Computed properties of Rb2NbSeBrCl4 (I4mm)

Rb2NbSeBrCl4 was modelled from Rb2NbSeCl5 (I4mm) by replacing 20% of the Cl by Br in an ordered pattern.

Our DFT code relaxed the cell in r2SCAN, with our DFT code's soft PAW datasets, plane waves to 500 eV, Gaussian smearing of 0.02 eV. That geometry also served for the hybrid HSE06 (our DFT code). A copy was also relaxed with PBEsol (our DFT code).

Computing times, on virtual CPUs of a shared AMD EPYC server
Method | k-points | One run
r2SCAN (our DFT code) | 5×5×5 | 63 s on 1 CPU
PBEsol (our DFT code) | 5×5×5 | 36 s on 1 CPU
r2SCAN+D3(BJ)-ATM (our DFT code) | 5×5×5 | 32 s on 1 CPU
DD-RSH-CAM (VASP) | 3×3×3 | not given
HSE06 (our DFT code) | 3×3×3 | 52 s on 1 CPU
PBEsol+DMFT (w2dynamics) | 6×6×6 | not given
One run is the wall time to compute the 9-atom cell from scratch, at fixed geometry with those k-points, plus any analysis of its bands, orbitals and charges, which differs between methods. One run of DD-RSH-CAM (VASP) leaves out the run for its permittivity. DMFT's k-points and times are for primitive cells, which can have fewer atoms, and one run covers its bands and all the iterations of its loop.

The formation energy's elemental references include the Br2 molecule.

Property | r2SCAN | HSE06 | PBEsol
Band gap (eV) | 1.79 | 2.58 | 1.42
Formation energy (eV/atom) | −1.754 | n/a | −1.533
Volume per atom (Å³) | 30.32 | n/a | 29.11
Bulk modulus (GPa) | n/a | n/a | 13
Harmonic-mean hole mass (m_e) | 1.67 | n/a | 1.72
Mean electronic permittivity | 3.42 | n/a | 3.86

In r2SCAN the gap is nearly direct; the valence edge is mainly Cl p, Se p and Br p; the conduction edge is mainly Nb d. The hybrid DD-RSH-CAM in the program VASP disagrees on the band gap, giving 3.92 eV. MN12-L in the program VASP has no result, as it failed a test of convergence. Dynamical mean-field theory (PBEsol+DMFT in w2dynamics; U = 3.1 eV and J = 0.48 eV on Nb d; a static U of 3 eV on Br p and 4 eV on Cl p and 3 eV on Se p) describes the paramagnet at 600 K. Such results depend on U and J, and a gap is typically 0.6 eV off. The paramagnet is an insulator, whose states are 8% Nb d just below the gap and 77% just above. It has a gap of about 1.6 eV and no large unscreened d moment.

At 0 K, r2SCAN finds a vibration that is very soft or unstable. Its r2SCAN energy of mixing from Rb2NbSeCl5 and Rb2NbSeBr5 in the I4mm structure is −5 meV/atom.

data_Rb2NbSeBrCl4
_symmetry_space_group_name_H-M 'I4mm'
_symmetry_Int_Tables_number 107
_cell_length_a 7.199
_cell_length_b 7.199
_cell_length_c 10.532
_cell_angle_alpha 90
_cell_angle_beta 90
_cell_angle_gamma 90
loop_
_atom_site_label
_atom_site_fract_x
_atom_site_fract_y
_atom_site_fract_z
Br1 0 0 0.4923
Cl1 0.2349 0.2349 0.2516
Se1 0 0 0.003
Rb1 0 0.5 0.4983
Nb1 0 0 0.2241